Computed properties of Na5InSe4 (P21/m)

This crystal was modelled from Na5InS4 (P21/m) by replacing S by Se.

Method
VASP relaxed the cell in PBEsol, with PBE PAW potentials (Na_pv, Se, In_d), a 450 eV cutoff, Gaussian smearing of 0.02 eV. That geometry also served for the hybrid HSE06@PBE (GPAW). A copy was also relaxed with the machine-learned potential MACE-MPA-0.

Computing times, on virtual CPUs of a shared server
Method | k-points | One run
PBEsol (VASP) | 3×3×3 | not given
HSE06@PBE (GPAW) | 2×2×2 | 4.3 min on 6 CPUs
MACE-MPA-0 | n/a | under 1 s on 1 CPU
One run is the wall time to compute the 20-atom cell from scratch, at fixed geometry with those k-points, plus any analysis of its bands, orbitals and charges, which differs between methods.

Properties
Property | Method and value
Band gap (eV) | PBEsol gives 1.41, HSE06@PBE gives 2.29
Formation energy (eV/atom) | PBEsol gives −0.967, MACE-MPA-0 gives −1.004
Volume per atom (Å³) | PBEsol gives 25.85, MACE-MPA-0 gives 27.09
Bulk modulus (GPa) | MACE-MPA-0 gives 21
Harmonic-mean electron mass (m_e) | PBEsol gives 0.199
Harmonic-mean hole mass (m_e) | PBEsol gives 0.46

In PBEsol the gap is direct; the valence edge is mainly Se p; the conduction edge is mainly Se s, In s, Se p and Na s.

Stability
At 0 K, MACE-MPA-0 finds no imaginary vibration in a supercell of 80 atoms.

Structure
Monoclinic, P21/m (No. 11), with a = 6.949 Å, b = 9.184 Å, c = 8.101 Å, β = 90.7°
Na 4f (0.346, 0.017, 0.334), 2e (0.020, 3/4, 0.478), 2e (0.666, 1/4, 0.162), 2a (0, 0, 0)
Se 2e (0.233, 1/4, 0.125), 4f (0.227, 0.019, 0.673), 2e (0.264, 3/4, 0.178)
In 2e (0.362, 1/4, 0.825)